Tetragonal BaIr2Sb2 from first principles

This crystal was modelled from BaIr2As2 (I4/mmm) by replacing As by Sb.

We optimised the atoms and lattice with plane-wave r2SCAN in our DFT code, keeping the symmetry. For comparison we relaxed it with PBEsol (our DFT code).

Computing times, on virtual CPUs of a shared AMD EPYC server
Method | k-points | One run
r2SCAN (our DFT code) | 9×9×9 | 46 s on 1 CPU
PBEsol (our DFT code) | 9×9×9 | 55 s on 1 CPU
SCAN+rVV10 (VASP) | 9×9×9 | not given
MS2 (VASP) | 9×9×9 | not given
HSE06 (our DFT code) | 7×7×7 | 56 s on 6 CPUs
One run is the wall time to compute the 5-atom cell from scratch, at fixed geometry with those k-points, plus any analysis of its bands, orbitals and charges, which differs between methods.

The plasma energy is the unscreened one, from the bands' slopes on the Fermi surface, which was sampled on a fine grid of its own, and not on the k-mesh. It is not the plasmon's energy, which is shifted by transitions between bands. Among metals that have been measured, Drude fits to optical data mostly come within 10% of such values for simple and noble metals. They are up to about 40% lower for transition metals and their compounds, and lower still for strongly correlated ones. The mean over directions is a root mean square. Spin-orbit coupling can matter with Ir: in tests on metals with 5d elements, it lowered the plasma energy by 5% typically and 17% at most. The resistivity is only the part that phonons cause in a perfect, ordered crystal, by the Boltzmann equation with harmonic phonons and no thermal expansion. In tests, half of 74 compounds measured 1.1 to 2 times r2SCAN's value, or 1.2 to 2.1 times PBEsol's, in part from their defects. A quarter measured more, carbides often several times as much, and a few about a third less than was computed. Spin-orbit coupling is left out, and can matter with Ir: in tests with Ta, W, Re, Ir and Pt, leaving it out put the resistivity 4 to 36% low. The mean over directions is the inverse of the mean conductivity, and is near a polycrystal's value.

Method | Formation energy (eV/atom) | Volume per atom (Å³) | Resistivity from phonons at 300 K (mean over directions), in μΩ cm | Drude plasma energy (mean over directions), in eV
r2SCAN | −0.559 | 25.01 | 54.1 | 3.89
PBEsol | −0.447 | 24.12 | 54.1 | 3.83

It has no band gap in r2SCAN. It has none in HSE06 either.

At 0 K, r2SCAN finds no imaginary vibration in a supercell of 135 atoms.

The crystal is tetragonal, I4/mmm (No. 139), with a = 4.246 Å, c = 13.876 Å. Its sites are Sb 4e (0, 0, 0.3592); Ba 2a (0, 0, 0); Ir 4d (0, 1/2, 1/4).